Relaxed structures: Cu2O

Films of Cu2O with (311) faces were cut to different thicknesses. Each has the bulk's composition, and bare surfaces. The in-plane lattice was held at the bulk's, and all atoms relaxed.

The (311) surface of Cu2O (Pn-3m), 3.8 Å film, relaxed in r2SCAN:
18
Lattice="6.0046 0 0 -3.0023 9.9575 0 0 0 16.1836" pbc="T T F"
Cu 0 6.129 6.767
O 0 4.286 6.935
Cu 3.002 6.197 6.96
O 0 7.918 7.064
O 3.002 1.066 7.238
Cu 1.529 4.601 7.938
Cu 4.476 4.601 7.938
Cu 0 2.716 8.092
Cu 3.002 2.716 8.092
Cu -1.501 7.694 8.092
Cu 1.501 7.694 8.092
Cu 1.529 0.831 8.246
Cu 4.476 0.831 8.246
O 3.002 4.366 8.945
O 3.002 7.471 9.12
O 0 1.145 9.248
Cu 0 9.192 9.224
Cu 3.002 9.259 9.417

The (311) surface of Cu2O (Pn-3m), 3.8 Å film, relaxed in PBEsol:
18
Lattice="5.9717 0 0 -2.9859 9.903 0 0 0 16.1836" pbc="T T F"
Cu 0 6.098 6.77
O 0 4.256 6.929
Cu 2.986 6.17 6.934
O 0 7.886 7.049
O 2.986 1.065 7.218
Cu 1.523 4.587 7.943
Cu 4.448 4.587 7.943
Cu 0 2.701 8.092
Cu 2.986 2.701 8.092
Cu -1.493 7.652 8.092
Cu 1.493 7.652 8.092
Cu 1.523 0.814 8.241
Cu 4.448 0.814 8.241
O 2.986 4.337 8.966
O 2.986 7.418 9.135
Cu 0 9.134 9.25
O 0 1.146 9.254
Cu 2.986 9.206 9.414

The (311) surface of Cu2O (Pn-3m), 5.1 Å film, relaxed in r2SCAN:
24
Lattice="6.0046 0 0 -3.0023 9.9575 0 0 0 17.4571" pbc="T T F"
O 3.002 1.106 6.64
O 0 6.675 6.766
Cu 1.53 2.085 7.109
Cu 4.474 2.085 7.109
Cu 0 4.948 7.261
O 0 3.114 7.428
Cu -1.505 7.414 7.428
Cu 1.505 7.414 7.428
Cu 3.002 5.425 7.912
O 3.002 8.363 7.948
Cu 3.002 0.228 8.251
Cu 0 0.255 8.255
Cu 0 2.488 9.206
Cu 3.002 2.461 9.202
O 3.002 4.31 9.509
Cu 3.002 7.248 9.545
Cu -1.505 5.26 10.029
Cu 1.505 5.26 10.029
O 0 9.559 10.029
Cu 0 7.725 10.196
Cu 1.472 0.631 10.348
Cu 4.533 0.631 10.348
O 0 5.998 10.691
O 0 1.61 10.817

The (311) surface of Cu2O (Pn-3m), 5.1 Å film, relaxed in PBEsol:
24
Lattice="5.9717 0 0 -2.9859 9.903 0 0 0 17.4571" pbc="T T F"
O 2.986 1.032 6.645
O 0 6.631 6.789
Cu 1.526 2.024 7.122
Cu 4.446 2.024 7.122
Cu 0 4.914 7.323
O 0 3.075 7.379
Cu -1.476 7.379 7.493
Cu 1.476 7.379 7.493
Cu 2.986 5.399 7.902
O 2.986 8.327 7.978
Cu 2.986 0.186 8.277
Cu 0 0.261 8.283
Cu 2.986 2.44 9.174
Cu 0 2.514 9.181
O 2.986 4.277 9.48
Cu 2.986 7.205 9.555
Cu -1.476 5.225 9.965
Cu 1.476 5.225 9.965
Cu 0 7.69 10.134
O 0 9.529 10.078
Cu 1.46 0.677 10.335
Cu 4.512 0.677 10.335
O 0 5.973 10.668
O 0 1.669 10.812

The (311) surface of Cu2O (Pn-3m), 6.4 Å film, relaxed in r2SCAN:
30
Lattice="6.0046 0 0 -3.0023 9.9575 0 0 0 18.7306" pbc="T T F"
O 0 6.721 6.906
Cu 0 4.854 7.179
O 0 2.943 7.314
Cu -1.473 7.689 7.419
Cu 1.473 7.689 7.419
Cu 1.495 1.813 7.466
Cu 4.51 1.813 7.466
Cu 3.002 5.81 7.478
O 3.002 0.767 7.672
O 3.002 8.64 7.932
O 3.002 4.251 8.499
Cu 3.002 2.499 9.321
Cu 0 2.602 9.264
Cu 0 0 9.365
Cu 3.002 0 9.365
Cu -1.501 4.979 9.365
Cu 1.501 4.979 9.365
Cu 0 7.458 9.41
Cu 3.002 7.355 9.466
O 0 5.707 10.232
O 0 1.317 10.798
O 0 9.19 11.059
Cu 1.529 2.269 11.311
Cu 4.476 2.269 11.311
Cu 0 4.148 11.253
Cu -1.508 8.145 11.265
Cu 1.508 8.145 11.265
O 3.002 7.014 11.416
Cu 3.002 5.103 11.551
O 3.002 3.236 11.825

The (311) surface of Cu2O (Pn-3m), 6.4 Å film, relaxed in PBEsol:
30
Lattice="5.9717 0 0 -2.9859 9.903 0 0 0 18.7306" pbc="T T F"
O 0 6.685 6.856
Cu 0 4.841 7.208
O 0 2.934 7.327
Cu -1.459 7.644 7.416
Cu 1.459 7.644 7.416
Cu 1.481 1.797 7.504
Cu 4.491 1.797 7.504
Cu 2.986 5.772 7.478
O 2.986 0.748 7.664
O 2.986 8.61 7.912
O 2.986 4.214 8.481
Cu 2.986 2.491 9.334
Cu 0 2.599 9.292
Cu 0 0 9.365
Cu 2.986 0 9.365
Cu -1.493 4.951 9.365
Cu 1.493 4.951 9.365
Cu 2.986 7.304 9.439
Cu 0 7.412 9.397
O 0 5.689 10.25
O 0 1.293 10.818
O 0 9.155 11.067
Cu -1.505 8.105 11.226
Cu 1.505 8.105 11.226
Cu 1.527 2.259 11.314
Cu 4.445 2.259 11.314
Cu 0 4.131 11.253
O 2.986 6.969 11.404
Cu 2.986 5.062 11.522
O 2.986 3.218 11.875

The (311) surface of Cu2O (Pn-3m), 7.6 Å film, relaxed in r2SCAN:
36
Lattice="6.0046 0 0 -3.0023 9.9575 0 0 0 20.004" pbc="T T F"
O 0 3.65 6.656
Cu 0 5.354 7.138
O 0 7.19 7.229
Cu 1.15 0.654 7.313
Cu 4.855 0.654 7.313
O 3.002 0.655 7.429
Cu 3.002 5.802 7.458
Cu 3.002 2.421 8.01
Cu 0 2.661 8.098
Cu -1.492 7.628 8.161
Cu 1.492 7.628 8.161
O 3.002 4.195 8.458
Cu 0 9.864 9.138
O 3.002 8.081 9.156
Cu 1.482 4.791 9.337
Cu 4.522 4.791 9.337
Cu 3.002 9.937 9.368
O 0 1.798 9.767
O 0 5.443 10.237
Cu 0 7.262 10.636
Cu 1.482 2.451 10.667
Cu 4.522 2.451 10.667
O 0 9.119 10.848
Cu 3.002 7.335 10.866
O 3.002 3.047 11.546
Cu -1.51 9.572 11.843
Cu 1.51 9.572 11.843
Cu 0 4.581 11.906
Cu 3.002 4.821 11.994
Cu 3.002 1.44 12.546
O 3.002 6.587 12.575
Cu -1.15 6.588 12.691
Cu 1.15 6.588 12.691
O 0 0.052 12.775
Cu 0 1.888 12.866
O 0 3.592 13.348

The (311) surface of Cu2O (Pn-3m), 7.6 Å film, relaxed in PBEsol:
36
Lattice="5.9717 0 0 -2.9859 9.903 0 0 0 20.004" pbc="T T F"
O 0 3.746 6.793
Cu 0 5.466 7.181
O 0 7.301 7.158
Cu 1.147 0.469 7.395
Cu 4.825 0.469 7.395
O 2.986 0.717 7.362
Cu 2.986 5.844 7.546
Cu 2.986 2.433 8.009
Cu -1.47 7.697 8.142
Cu 1.47 7.697 8.142
Cu 0 2.631 8.151
O 2.986 4.194 8.463
Cu 0 9.89 9.105
O 2.986 7.966 9.202
Cu 1.465 4.768 9.336
Cu 4.507 4.768 9.336
Cu 2.986 9.812 9.455
O 0 1.73 9.796
O 0 5.472 10.208
Cu 0 7.293 10.549
Cu 1.465 2.434 10.668
Cu 4.507 2.434 10.668
O 0 9.139 10.802
Cu 2.986 7.215 10.899
O 2.986 3.008 11.541
Cu 0 4.571 11.854
Cu -1.516 9.408 11.862
Cu 1.516 9.408 11.862
Cu 2.986 4.769 11.995
Cu 2.986 1.358 12.458
O 2.986 6.485 12.642
Cu -1.147 6.733 12.609
Cu 1.147 6.733 12.609
Cu 0 1.736 12.823
O 2.986 9.804 12.846
O 0 3.456 13.211
